Relaxed structures: AgInSe2

Films of AgInSe2 with (010) faces were cut to different thicknesses. Each has the bulk's composition, and bare surfaces. Indices refer to the conventional cell of the ordered crystal (Pna21). On the hexagonal axes of the simpler crystal in which Ag and In aren't told apart, (010) is of the type {11-20}. The in-plane lattice was held at the bulk's, and all atoms relaxed.

The (010) surface of AgInSe2 (Pna21), 4.3 Å film, relaxed in HSE06:
8
Lattice="7.0576 0 0 0 7.3924 0 0 0 15.1963" pbc="T T F"
Se 5.963 0.739 6.054
Se 2.487 2.904 6.591
In 7.044 2.701 7.139
Ag 3.837 0.577 7.471
Ag 0.309 6.815 7.725
In 3.516 4.691 8.057
Se 6.016 4.488 8.606
Se 2.434 6.653 9.142

The (010) surface of AgInSe2 (Pna21), 4.3 Å film, relaxed in PBEsol:
8
Lattice="6.9859 0 0 0 7.3205 0 0 0 15.1963" pbc="T T F"
Se 5.838 0.707 6.047
Se 2.516 2.79 6.653
In 0.008 2.615 7.198
Ag 3.787 0.481 7.485
Ag 0.295 6.839 7.712
In 3.501 4.705 7.998
Se 6.009 4.53 8.543
Se 2.345 6.613 9.149

The (010) surface of AgInSe2 (Pna21), 4.3 Å film, relaxed in r2SCAN:
8
Lattice="7.05 0 0 0 7.3735 0 0 0 15.1963" pbc="T T F"
Se 5.925 0.728 6.029
Se 2.496 2.858 6.627
In 7.036 2.667 7.161
Ag 3.854 0.491 7.488
Ag 0.329 6.882 7.708
In 3.511 4.707 8.035
Se 6.021 4.515 8.569
Se 2.4 6.645 9.167

The (010) surface of AgInSe2 (Pna21), 8.5 Å film, relaxed in HSE06:
16
Lattice="7.0576 0 0 0 7.3924 0 0 0 19.4673" pbc="T T F"
Se 6.203 0.609 6.073
Se 2.521 3.186 6.495
Ag 3.82 0.927 6.978
In 0.111 2.619 7.14
Ag 6.872 6.943 8.367
In 3.442 4.239 8.663
Se 6.075 4.331 8.716
Se 2.564 6.715 8.675
In 3.442 0.542 10.805
Se 6.075 0.635 10.751
Se 2.564 3.019 10.792
Ag 6.872 3.247 11.1
In 0.111 6.315 12.327
Ag 3.82 4.624 12.489
Se 2.521 6.882 12.972
Se 6.203 4.305 13.395

The (010) surface of AgInSe2 (Pna21), 8.5 Å film, relaxed in PBEsol:
16
Lattice="6.9859 0 0 0 7.3205 0 0 0 19.4673" pbc="T T F"
Se 6.132 0.546 6.107
Se 2.53 3.064 6.564
Ag 3.841 0.899 7.105
In 0.127 2.515 7.277
Ag 6.747 7.034 8.457
Se 2.472 6.646 8.633
In 3.402 4.186 8.717
Se 6.036 4.391 8.705
In 3.402 0.526 10.751
Se 6.036 0.731 10.762
Se 2.472 2.986 10.834
Ag 6.747 3.374 11.011
In 0.127 6.175 12.19
Ag 3.841 4.559 12.362
Se 2.53 6.724 12.903
Se 6.132 4.207 13.36

The (010) surface of AgInSe2 (Pna21), 8.5 Å film, relaxed in r2SCAN:
16
Lattice="7.05 0 0 0 7.3735 0 0 0 19.4673" pbc="T T F"
Se 6.203 0.605 6.035
Se 2.557 3.106 6.516
Ag 3.879 0.858 7.083
In 0.138 2.581 7.178
Ag 6.769 7.079 8.402
In 3.439 4.211 8.673
Se 6.08 4.378 8.68
Se 2.509 6.675 8.681
In 3.439 0.525 10.794
Se 6.08 0.692 10.787
Se 2.509 2.988 10.787
Ag 6.769 3.392 11.066
In 0.138 6.268 12.289
Ag 3.879 4.545 12.384
Se 2.557 6.793 12.951
Se 6.203 4.292 13.432

The (010) surface of AgInSe2 (Pna21), 12.8 Å film, relaxed in HSE06:
24
Lattice="7.0576 0 0 0 7.3924 0 0 0 23.7383" pbc="T T F"
Se 6.205 0.578 6.043
Se 2.541 3.163 6.477
Ag 3.837 0.902 6.989
In 0.121 2.601 7.076
Ag 6.937 6.919 8.313
In 3.46 4.228 8.639
Se 6.084 4.341 8.61
Se 2.589 6.704 8.7
Se 6.087 0.514 10.729
In 3.475 0.543 10.82
Se 2.617 3.011 10.783
Ag 6.986 3.041 10.785
In 7.003 6.85 12.918
Ag 3.457 4.351 12.954
Se 6.146 4.381 12.955
Se 2.558 6.879 13.009
Se 6.118 0.688 15.038
Se 2.555 3.052 15.129
In 6.989 3.164 15.099
Ag 3.408 0.473 15.425
In 3.649 4.792 16.662
Ag 0.308 6.491 16.75
Se 6.07 4.23 17.262
Se 2.677 6.815 17.696

The (010) surface of AgInSe2 (Pna21), 12.8 Å film, relaxed in PBEsol:
24
Lattice="6.9859 0 0 0 7.3205 0 0 0 23.7383" pbc="T T F"
Se 6.112 0.573 6.105
Se 2.538 3.064 6.612
Ag 3.854 0.898 7.178
In 0.127 2.522 7.293
Ag 6.832 6.977 8.378
In 3.427 4.198 8.744
Se 6.041 4.421 8.667
Se 2.495 6.664 8.727
Se 6.037 0.561 10.727
Ag 6.964 3.012 10.662
In 3.419 0.569 10.831
Se 2.576 3.037 10.914
Se 6.068 4.283 12.824
In 6.912 6.751 12.908
Se 2.544 6.759 13.011
Ag 3.471 4.308 13.076
Se 5.988 0.656 15.011
In 6.92 3.122 14.995
Se 2.548 2.899 15.071
Ag 3.339 0.343 15.36
In 3.62 4.799 16.445
Ag 0.361 6.423 16.56
Se 6.031 4.257 17.126
Se 2.619 6.748 17.633

The (010) surface of AgInSe2 (Pna21), 12.8 Å film, relaxed in r2SCAN:
24
Lattice="7.05 0 0 0 7.3735 0 0 0 23.7383" pbc="T T F"
Se 6.189 0.611 6
Se 2.569 3.099 6.531
Ag 3.893 0.846 7.115
In 0.134 2.586 7.135
Ag 6.855 7.02 8.305
Se 6.088 4.396 8.605
In 3.464 4.221 8.672
Se 2.526 6.683 8.729
Se 6.08 0.537 10.724
Ag 7.006 3.046 10.714
In 3.462 0.553 10.825
Se 2.618 3.026 10.835
Se 6.143 4.348 12.903
In 6.987 6.821 12.914
Ag 3.481 4.327 13.024
Se 2.555 6.836 13.014
Se 6.051 0.69 15.009
Se 2.563 2.977 15.133
In 6.989 3.153 15.066
Ag 3.33 0.354 15.434
In 3.659 4.788 16.603
Ag 0.368 6.528 16.623
Se 6.094 4.275 17.207
Se 2.664 6.762 17.738

The (010) surface of AgInSe2 (Pna21), 17.1 Å film, relaxed in HSE06:
32
Lattice="7.0576 0 0 0 7.3924 0 0 0 28.0093" pbc="T T F"
Se 6.227 0.583 6.018
Se 2.547 3.182 6.435
Ag 3.849 0.928 6.923
In 0.132 2.61 7.053
Ag 6.941 6.926 8.299
In 3.47 4.242 8.599
Se 6.095 4.343 8.596
Se 2.601 6.718 8.626
Se 6.089 0.52 10.709
In 3.474 0.557 10.745
Se 2.622 3.025 10.741
Ag 6.985 3.049 10.784
Ag 3.5 4.366 12.893
In 7.01 6.849 12.896
Se 2.56 6.862 12.911
Se 6.171 4.378 12.971
Se 6.171 0.681 15.038
Ag 3.5 0.67 15.116
Se 2.56 3.166 15.099
In 7.01 3.153 15.113
Ag 6.985 6.745 17.225
Se 6.089 4.216 17.3
In 3.474 4.253 17.264
Se 2.622 6.721 17.269
In 3.47 0.546 19.411
Se 6.095 0.647 19.413
Se 2.601 3.022 19.383
Ag 6.941 3.23 19.711
In 0.132 6.306 20.956
Ag 3.849 4.624 21.087
Se 2.547 6.878 21.574
Se 6.227 4.279 21.991

The (010) surface of AgInSe2 (Pna21), 17.1 Å film, relaxed in PBEsol:
32
Lattice="6.9859 0 0 0 7.3205 0 0 0 28.0093" pbc="T T F"
Se 6.13 0.557 6.145
Se 2.526 3.086 6.583
Ag 3.845 0.94 7.137
In 0.133 2.521 7.317
Ag 6.845 6.979 8.43
In 3.435 4.2 8.719
Se 6.048 4.415 8.701
Se 2.513 6.665 8.681
Ag 6.939 3.004 10.707
Se 6.037 0.545 10.772
In 3.415 0.553 10.797
Se 2.563 3.018 10.87
Ag 3.51 4.336 12.931
Se 6.106 4.256 12.901
In 6.943 6.73 12.941
Se 2.569 6.757 12.977
Se 2.569 3.097 15.033
Se 6.106 0.596 15.109
Ag 3.51 0.676 15.078
In 6.943 3.07 15.069
Se 2.563 6.678 17.14
In 3.415 4.213 17.213
Se 6.037 4.205 17.237
Ag 6.939 6.664 17.302
In 3.435 0.54 19.29
Se 6.048 0.755 19.308
Se 2.513 3.005 19.328
Ag 6.845 3.319 19.579
In 0.133 6.181 20.692
Ag 3.845 4.601 20.872
Se 2.526 6.746 21.426
Se 6.13 4.217 21.864

The (010) surface of AgInSe2 (Pna21), 17.1 Å film, relaxed in r2SCAN:
32
Lattice="7.05 0 0 0 7.3735 0 0 0 28.0093" pbc="T T F"
Se 6.21 0.602 5.998
Se 2.568 3.118 6.48
Ag 3.892 0.879 7.051
In 0.144 2.588 7.121
Ag 6.865 7.017 8.312
In 3.474 4.226 8.625
Se 6.099 4.388 8.606
Se 2.541 6.688 8.657
Se 6.08 0.531 10.73
Ag 6.988 3.046 10.736
In 3.457 0.549 10.759
Se 2.611 3.021 10.774
Se 6.168 4.335 12.945
Ag 3.518 4.358 12.892
Se 2.571 6.833 12.939
In 7.01 6.808 12.91
Se 6.168 0.648 15.064
Ag 3.518 0.671 15.117
Se 2.571 3.146 15.07
In 7.01 3.122 15.099
In 3.457 4.236 17.25
Se 2.611 6.707 17.235
Se 6.08 4.218 17.279
Ag 6.988 6.732 17.273
In 3.474 0.539 19.384
Se 6.099 0.702 19.403
Se 2.541 3.001 19.352
Ag 6.865 3.331 19.697
In 0.144 6.275 20.888
Ag 3.892 4.566 20.959
Se 2.568 6.805 21.529
Se 6.21 4.289 22.011
